Relaxed structures: Ag

Hydrostatic pressure was applied to Ag. The atoms and the lattice relaxed at each pressure.

Ag (Fm-3m), at 3 GPa, relaxed in r2SCAN (VASP):
{"group": "Fm-3m", "cell": {"a": 4.069}, "sites": [["Ag", "4a", 0, 0, 0]]}

Ag (Fm-3m), at 6 GPa, relaxed in r2SCAN (VASP):
{"group": "Fm-3m", "cell": {"a": 4.038}, "sites": [["Ag", "4a", 0, 0, 0]]}

Ag (Fm-3m), at 9 GPa, relaxed in PBEsol (Quantum ESPRESSO):
{"group": "Fm-3m", "cell": {"a": 3.97}, "sites": [["Ag", "4a", 0, 0, 0]]}

Ag (Fm-3m), at 9 GPa, relaxed in PBE (VASP):
{"group": "Fm-3m", "cell": {"a": 4.038}, "sites": [["Ag", "4a", 0, 0, 0]]}

Ag (Fm-3m), at 9 GPa, relaxed in r2SCAN (VASP):
{"group": "Fm-3m", "cell": {"a": 4.01}, "sites": [["Ag", "4a", 0, 0, 0]]}
